Monoclinic Ag2CdSnSe2S2 from first principles

Ag2CdSnSe2S2 was modelled from Ag2CdSnS4 (Pm) by replacing 50% of the S by Se in an ordered pattern.

The geometry is from r2SCAN (our DFT code, 500 eV cutoff) under symmetry constraints. Values from the hybrid HSE06 (our DFT code) and PBEsol (our DFT code) follow a separate relaxation.

Computing times, on virtual CPUs of a shared AMD EPYC server
Method | k-points | One run
r2SCAN (our DFT code) | 4×6×4 | 88 s on 1 CPU
r2SCAN (GPAW) | 4×6×4 | not given
PBEsol (our DFT code) | 4×6×4 | 52 s on 1 CPU
r2SCAN+rVV10 (our DFT code) | 4×6×4 | 65 s on 1 CPU
OFR2 (VASP) | 4×6×4 | not given
HISS (our DFT code) | 3×4×3 | 63 s on 2 CPUs
HSE06 (our DFT code) | 3×4×3 | 53 s on 2 CPUs
One run is the wall time to compute the 8-atom cell from scratch, at fixed geometry with those k-points, plus any analysis of its bands, orbitals and charges, which differs between methods. Semilocal runs correct the energies, forces and stresses of HISS (our DFT code) and HSE06 (our DFT code) for a coarse k-mesh, and a single run's time leaves them out.

The formation energy's elemental references include the S8 molecule. The HSE06 k-mesh is coarse, which can put its gap about 0.1 eV off.

data_Ag2CdSnSe2S2
_symmetry_space_group_name_H-M 'Pm'
_symmetry_Int_Tables_number 6
_cell_length_a 6.988
_cell_length_b 4.077
_cell_length_c 7.409
_cell_angle_alpha 90
_cell_angle_beta 90.53
_cell_angle_gamma 90
loop_
_atom_site_label
_atom_site_fract_x
_atom_site_fract_y
_atom_site_fract_z
S1 0.885 0 0.3118
S2 0.3896 0 0.9903
Se1 0.8673 0.5 0.8252
Se2 0.3639 0.5 0.5033
Ag1 0.0278 0 0.0065
Ag2 0.5312 0 0.3299
Cd1 0.9729 0.5 0.4816
Sn1 0.5075 0.5 0.8157

Property | r2SCAN | HSE06 | PBEsol
Band gap (eV) | 0.00 | 0.28 | 0.00
Formation energy (eV/atom) | −0.377 | −0.381 | −0.265
Volume per atom (Å³) | 26.39 | 26.83 | 25.49
Bulk modulus (GPa) | n/a | n/a | 54
Shear modulus (GPa) | n/a | n/a | 12
Debye temperature from elasticity (K) | n/a | n/a | 167

It has no band gap in r2SCAN. The hybrid HISS in our DFT code disagrees on the band gap, giving 0.66 eV.

At 0 K, r2SCAN finds no imaginary vibration at the zone centre, though r2SCAN in the program GPAW finds a vibration that is very soft or unstable. Its r2SCAN energy of mixing from Ag2CdSnS4 and Ag2CdSnSe4 in the Pm structure is +11 meV/atom.